Relaxed structures: Rb2CuTaS4

One point defect at a time was put into Rb2CuTaS4: S vacancy; Ta-on-Cu antisite; Rb vacancy. The perfect cell has 32 atoms. Its lattice was held, and the atoms relaxed.

A neutral S vacancy in Rb2CuTaS4 (Fddd), 32-atom cell, relaxed in r2SCAN:
31
Lattice="-2.788 -6.8181 0 -8.3639 6.8181 0 2.788 0 -12.0218" pbc="T T T"
Cu -5.497 -0.09 -11.947
Ta -5.607 6.751 -11.931
Cu -0.16 -0.159 -11.72
S -1.426 -5.582 -10.666
S -6.979 -1.326 -10.651
S -3.969 1.259 -10.661
Rb -4.162 -3.353 -10.317
Rb -6.797 3.218 -10.279
Rb -8.379 0.004 -7.726
Rb -2.753 0.033 -7.7
S 0.05 -2.128 -7.405
S -2.83 -4.698 -7.337
S -5.53 -2.068 -7.312
S -5.598 2.073 -7.285
Cu -1.388 -3.391 -6.064
Ta -6.972 3.416 -6.055
Ta -4.17 -3.384 -6.037
Cu -4.177 3.428 -6.022
S -8.336 2.125 -4.756
S -2.727 2.104 -4.765
S -5.641 4.754 -4.769
S -2.805 -2.081 -4.742
Rb -5.625 -0.02 -4.307
Rb -0.024 0.007 -4.28
Rb -4.17 -3.501 -1.791
Rb -7.139 3.551 -1.812
S -4.491 1.708 -1.642
S -9.812 1.163 -1.271
S -6.692 -1.371 -1.162
S -1.527 -1.396 -1.024
Ta -5.433 0.284 -0.221

A neutral S vacancy in Rb2CuTaS4 (Fddd), 32-atom cell, relaxed in PBEsol:
31
Lattice="-2.7604 -6.7186 0 -8.2811 6.7186 0 2.7604 0 -11.8327" pbc="T T T"
Cu -5.451 -0.086 -11.759
Ta -5.554 6.652 -11.741
Cu -0.153 -0.142 -11.55
S -1.437 -5.495 -10.473
S -6.897 -1.325 -10.467
S -3.963 1.258 -10.483
Rb -4.133 -3.31 -10.158
Rb -6.75 3.181 -10.119
Rb -8.287 -0.001 -7.6
Rb -2.712 0.027 -7.575
S 0.046 -2.079 -7.295
S -2.78 -4.644 -7.241
S -5.482 -2.022 -7.211
S -5.518 2.028 -7.19
Cu -1.366 -3.344 -5.966
Ta -6.892 3.361 -5.956
Ta -4.121 -3.336 -5.94
Cu -4.126 3.375 -5.926
S -8.259 2.069 -4.666
S -2.706 2.053 -4.671
S -5.559 4.689 -4.667
S -2.754 -2.04 -4.647
Rb -5.559 -0.02 -4.251
Rb -0.009 0.009 -4.22
Rb -4.129 -3.443 -1.754
Rb -7.087 3.49 -1.777
S -4.437 1.702 -1.631
S -9.703 1.166 -1.261
S -6.659 -1.362 -1.167
S -1.536 -1.385 -1.024
Ta -5.398 0.284 -0.225

A neutral Ta-on-Cu antisite in Rb2CuTaS4 (Fddd), 32-atom cell, relaxed in r2SCAN:
32
Lattice="-2.788 -6.8181 0 -8.3639 6.8181 0 2.788 0 -12.0218" pbc="T T T"
Cu 0.001 -0.007 -12.008
Ta -5.576 6.815 -12.017
S -4.142 1.329 -10.751
S -1.35 -5.515 -10.717
S -7.001 -1.319 -10.744
S -1.446 -1.312 -10.724
Rb -4.186 -3.402 -10.285
Rb -6.965 3.402 -10.29
Rb -8.333 -0.066 -7.78
Rb -2.82 0.065 -7.784
S -2.819 -4.759 -7.311
S -5.561 -2.077 -7.326
S 0.028 -2.062 -7.314
S -5.59 2.078 -7.328
Ta -4.272 -3.413 -6.009
Ta -1.394 -3.41 -6.007
Ta -6.88 3.413 -6.012
Cu -4.182 3.41 -6.019
S -2.825 -2.071 -4.697
S -8.326 2.07 -4.699
S -2.787 2.067 -4.708
S -5.58 4.754 -4.711
Rb -5.574 0.001 -4.275
Rb -0.004 -0.001 -4.2
Rb -4.204 -3.412 -1.732
Rb -6.946 3.413 -1.739
S -6.926 -1.309 -1.295
S -1.354 -1.323 -1.277
S -9.81 1.322 -1.286
S -4.213 1.31 -1.286
Cu -8.364 0.007 -0.012
Ta -5.575 0.003 -0.003

A neutral Ta-on-Cu antisite in Rb2CuTaS4 (Fddd), 32-atom cell, relaxed in PBEsol:
32
Lattice="-2.7604 -6.7186 0 -8.2811 6.7186 0 2.7604 0 -11.8327" pbc="T T T"
Cu 0.001 -0.006 -11.821
Ta -5.521 6.716 -11.83
S -6.918 -1.315 -10.558
S -4.116 1.323 -10.563
S -1.351 -5.417 -10.534
S -1.414 -1.309 -10.538
Rb -4.145 -3.352 -10.129
Rb -6.895 3.352 -10.134
Rb -8.259 -0.053 -7.656
Rb -2.784 0.053 -7.659
S -2.795 -4.702 -7.214
S -5.527 -2.03 -7.226
S 0.031 -2.018 -7.217
S -5.514 2.031 -7.228
Ta -4.241 -3.362 -5.914
Ta -1.381 -3.36 -5.913
Ta -6.802 3.363 -5.917
Cu -4.141 3.36 -5.926
S -2.8 -2.026 -4.606
S -8.241 2.026 -4.608
S -2.781 2.02 -4.619
S -5.503 4.701 -4.622
Rb -5.52 0.001 -4.207
Rb -0.003 -0.001 -4.14
Rb -4.162 -3.363 -1.699
Rb -6.878 3.363 -1.705
S -6.872 -1.307 -1.29
S -1.355 -1.318 -1.276
S -9.695 1.318 -1.283
S -4.157 1.306 -1.283
Cu -8.281 0.006 -0.01
Ta -5.519 0.002 -0.001

A neutral Rb vacancy in Rb2CuTaS4 (Fddd), 32-atom cell, spin-polarized, relaxed in r2SCAN:
31
Lattice="-2.788 -6.8181 0 -8.3639 6.8181 0 2.788 0 -12.0218" pbc="T T T"
S -1.354 -5.49 -10.802
S -4.231 5.488 -10.798
S -1.399 -1.25 -10.726
S -4.173 1.25 -10.722
Rb -4.188 -3.407 -10.278
Rb -8.363 0.004 -7.916
Rb -2.787 -0.001 -7.739
S -2.823 -4.696 -7.287
S -5.565 -2.116 -7.269
S 0.049 -2.075 -7.24
S -5.595 2.062 -7.214
Ta -4.182 -3.401 -5.988
Cu -1.394 -3.376 -5.997
Ta -6.968 3.4 -5.982
Cu -4.179 3.377 -5.946
S -2.834 -2.065 -4.723
S -8.35 2.1 -4.709
S -2.715 2.101 -4.673
S -5.615 4.685 -4.662
Rb -5.616 0.001 -4.27
Rb 0.037 -0.002 -4.316
Rb -4.045 -3.381 -1.637
Rb -7.103 3.385 -1.642
S -1.384 -1.212 -1.395
S -9.763 1.221 -1.38
S -6.905 -1.347 -1.285
S -4.254 1.338 -1.299
Cu -8.362 -0.041 -0.027
Ta -5.577 -0.001 0
Cu -2.792 0.041 -0.04
Ta -0.001 0.001 -0.047

A neutral Rb vacancy in Rb2CuTaS4 (Fddd), 32-atom cell, spin-polarized, relaxed in PBEsol:
31
Lattice="-2.7604 -6.7186 0 -8.2811 6.7186 0 2.7604 0 -11.8327" pbc="T T T"
S -1.354 -5.389 -10.614
S -4.174 5.386 -10.614
S -1.372 -1.253 -10.546
S -4.148 1.253 -10.543
Rb -4.146 -3.357 -10.131
Rb -8.279 0.003 -7.792
Rb -2.758 0 -7.622
S -2.777 -4.643 -7.188
S -5.523 -2.07 -7.171
S 0.031 -2.028 -7.142
S -5.525 2.02 -7.123
Ta -4.14 -3.353 -5.893
Cu -1.38 -3.329 -5.897
Cu -4.137 3.329 -5.856
Ta -6.898 3.352 -5.889
S -2.791 -2.023 -4.627
S -8.278 2.053 -4.618
S -2.705 2.053 -4.585
S -5.543 4.633 -4.574
Rb -5.556 0.002 -4.204
Rb 0.036 -0.003 -4.244
Rb -4.006 -3.332 -1.598
Rb -7.035 3.333 -1.605
S -1.384 -1.213 -1.386
S -9.656 1.223 -1.372
S -6.852 -1.345 -1.284
S -4.197 1.34 -1.294
Cu -8.28 -0.042 -0.029
Ta -5.522 0 -0.004
Cu -2.765 0.042 -0.039
Ta -0.002 0.001 -0.044
